Relaxed structures: Ca3InN3

One point defect at a time was put into Ca3InN3: Ca vacancy (site 2 of 2); N interstitial. The perfect cell has 28 atoms. Its lattice was held, and the atoms relaxed.

Ca3InN3 (Cmcm), relaxed in r2SCAN:
{"group": "Cmcm", "cell": {"a": 9.132, "b": 10.408, "c": 5.031}, "sites": [["Ca", "4c", 0, 0.1026, 0.75], ["Ca", "8g", 0.2464, 0.3791, 0.75], ["In", "4c", 0, 0.3293, 0.25], ["N", "4c", 0, 0.119, 0.25], ["N", "8g", 0.2227, 0.3767, 0.25]]}

Ca3InN3 (Cmcm), relaxed in PBEsol:
{"group": "Cmcm", "cell": {"a": 9.056, "b": 10.316, "c": 5.003}, "sites": [["Ca", "4c", 0, 0.1033, 0.75], ["Ca", "8g", 0.2461, 0.3788, 0.75], ["In", "4c", 0, 0.3304, 0.25], ["N", "4c", 0, 0.1186, 0.25], ["N", "8g", 0.2242, 0.377, 0.25]]}

A neutral Ca vacancy (site 2 of 2) in Ca3InN3 (Cmcm), 28-atom cell, spin-polarized, relaxed in r2SCAN:
27
Lattice="4.5659 -5.2039 5.0314 4.5659 5.2039 5.0314 -4.5659 5.2039 5.0314" pbc="T T T"
N -0.002 1.24 1.257
Ca 2.364 -1.264 3.774
Ca -0.124 0.996 3.774
N 2.55 1.253 3.774
N 2.042 3.921 6.118
In 4.592 -1.775 6.273
N 2.559 -1.282 6.271
N -0.002 1.24 6.29
Ca 2.308 1.248 6.278
In 0.026 3.429 6.306
N -2.007 3.922 6.307
Ca 4.492 4.133 6.328
Ca -2.257 6.452 6.301
Ca 2.239 6.45 6.287
Ca 2.325 -1.279 8.805
Ca 6.789 -1.236 8.805
Ca 0.028 1.096 8.805
N 2.614 1.083 8.805
N 6.602 1.294 8.805
In 4.549 1.82 8.805
N 4.648 3.939 8.805
N 2.033 6.704 8.805
In -0.021 7.028 8.805
Ca 4.492 4.133 11.282
Ca 2.239 6.45 11.323
N 2.042 3.921 11.492
N 4.557 3.994 13.836

A neutral Ca vacancy (site 2 of 2) in Ca3InN3 (Cmcm), 28-atom cell, spin-polarized, relaxed in PBEsol:
27
Lattice="4.5278 -5.1582 5.0033 4.5278 5.1582 5.0033 -4.5278 5.1582 5.0033" pbc="T T T"
N -0.005 1.224 1.246
Ca 2.351 -1.261 3.753
Ca -0.123 0.994 3.753
N 2.523 1.236 3.753
N 2.027 3.885 6.079
In 4.553 -1.746 6.232
N 2.518 -1.27 6.229
Ca 2.288 1.248 6.248
N -0.005 1.224 6.259
In 0.025 3.412 6.276
N -2.01 3.888 6.28
Ca 4.451 4.088 6.299
Ca -2.24 6.406 6.26
Ca 2.214 6.385 6.26
Ca 2.308 -1.275 8.756
Ca 6.734 -1.227 8.756
Ca 0.035 1.096 8.756
N 2.585 1.06 8.756
N 6.564 1.288 8.756
In 4.507 1.806 8.756
N 4.623 3.916 8.756
N 2.036 6.646 8.756
In -0.01 6.958 8.756
Ca 4.451 4.088 11.212
Ca 2.214 6.385 11.252
N 2.027 3.885 11.432
N 4.518 3.965 13.759

A neutral N interstitial in Ca3InN3 (Cmcm), 28-atom cell, spin-polarized, relaxed in r2SCAN:
29
Lattice="4.5659 -5.2039 5.0314 4.5659 5.2039 5.0314 -4.5659 5.2039 5.0314" pbc="T T T"
N 0.022 1.236 1.258
Ca 0.008 1.035 3.746
Ca 2.309 -1.371 3.794
N 2.511 1.198 3.761
Ca -2.257 3.833 3.753
Ca 2.217 3.882 3.886
In 4.378 -1.799 6.292
N 2.342 -1.409 6.289
N 0.015 1.225 6.289
Ca 2.334 1.192 6.289
In 0.01 3.372 6.288
N -2.068 3.733 6.289
N 2.056 3.869 6.289
Ca 4.515 4.081 6.289
Ca -2.198 6.046 6.289
Ca 2.214 6.399 6.289
Ca 2.218 3.882 8.693
Ca 0.008 1.035 8.832
N 2.511 1.198 8.818
N 6.58 1.179 8.797
In 4.545 1.713 8.81
N 4.541 3.907 8.753
N 2.014 6.383 8.813
In -0.021 6.917 8.8
N -0.025 9.111 8.857
N 2.686 3.064 11.322
N 2.094 4.103 11.32
Ca 4.72 4.162 11.32
Ca 2.266 6.554 11.321

A neutral N interstitial in Ca3InN3 (Cmcm), 28-atom cell, spin-polarized, relaxed in PBEsol:
29
Lattice="4.5278 -5.1582 5.0033 4.5278 5.1582 5.0033 -4.5278 5.1582 5.0033" pbc="T T T"
N 0.03 1.242 1.251
Ca 0.006 1.028 3.726
N 2.475 1.183 3.741
Ca -2.241 3.794 3.734
Ca 2.286 -1.364 3.77
Ca 2.203 3.839 3.856
In 4.345 -1.753 6.248
N 2.314 -1.395 6.255
N 0.011 1.21 6.254
Ca 2.317 1.187 6.254
In 0.007 3.352 6.255
N -2.069 3.697 6.254
N 2.051 3.836 6.254
Ca 4.48 4.042 6.254
Ca -2.168 5.994 6.254
Ca 2.197 6.348 6.255
Ca 2.203 3.84 8.653
N 4.504 3.876 8.702
Ca 0.006 1.028 8.782
N 2.475 1.183 8.768
N 6.545 1.169 8.754
In 4.509 1.682 8.759
N 2.018 6.327 8.758
In -0.019 6.84 8.753
N -0.024 9.034 8.81
N 2.664 3.029 11.261
N 2.072 4.079 11.258
Ca 4.671 4.121 11.257
Ca 2.237 6.491 11.257
